Crystal record: Co4Sb3AsS4 (P1)

This crystal was derived from CoAsS (Pca21) by replacing 75% of the As by Sb in an ordered pattern.

How was it computed?
Our DFT code relaxed the cell in HSE06, with our DFT code's soft PAW datasets, plane waves to 420 eV, Gaussian smearing of 0.02 eV, and energies, forces and stresses corrected to twice the k-points along each axis by r2SCAN's change. A copy was also relaxed with r2SCAN (our DFT code).

Computing times, on virtual CPUs of a shared AMD EPYC server
Method | k-points | One run
HSE06 (our DFT code) | 3×3×3 | 2.5 min on 1 CPU
r2SCAN (our DFT code) | 4×4×4 | 96 s on 1 CPU
r2SCAN+rVV10 (our DFT code) | 4×4×4 | 85 s on 1 CPU
MS1 (VASP) | 4×4×4 | not given
One run is the wall time to compute the 12-atom cell from scratch, at fixed geometry with those k-points, plus any analysis of its bands, orbitals and charges, which differs between methods. Semilocal runs correct the energies, forces and stresses of HSE06 (our DFT code) for a coarse k-mesh, and a single run's time leaves them out.

The properties listed below are for a state with no moment on Co. Spin-orbit coupling is left out of the properties listed below, though the crystal holds Sb. The formation energy's elemental references include the S8 molecule. The HSE06 k-mesh is coarse, which can put its gap about 0.05 eV off.

Where are the atoms?
The crystal is triclinic, P1 (No. 1), with a = 5.753 Å, b = 5.761 Å, c = 5.761 Å, α = 89.8°, β = 89.7°, γ = 89.8°. Its sites are S (0.870, 0.616, 0.115), (0.123, 0.128, 0.874), (0.877, 0.125, 0.378), (0.123, 0.626, 0.622); Co (0.771, 0.009, 0.012), (0.235, 0.494, 0.982), (0.772, 0.494, 0.496), (0.224, 0.997, 0.514); Sb (0.366, 0.880, 0.121), (0.371, 0.378, 0.380), (0.630, 0.881, 0.625); As (0.637, 0.384, 0.881).

What does the calculation predict?
Property | Method and value
Band gap (eV) | HSE06 gives 1.42, r2SCAN gives 0.71
Formation energy (eV/atom) | HSE06 gives −0.377, r2SCAN gives −0.380
Volume per atom (Å³) | HSE06 gives 15.91, r2SCAN gives 16.06
Harmonic-mean electron mass (m_e) | r2SCAN gives 2.362

In HSE06 the gap is indirect. The machine-learned potential PET-OMat-S+D3(BJ) disagrees on the formation energy, giving −0.506 eV/atom.

What is known of its stability?
At 0 K, HSE06 finds no imaginary vibration at the zone centre. Its HSE06 energy of mixing from CoAsS and CoSbS in the Pca21 structure is +18 meV/atom.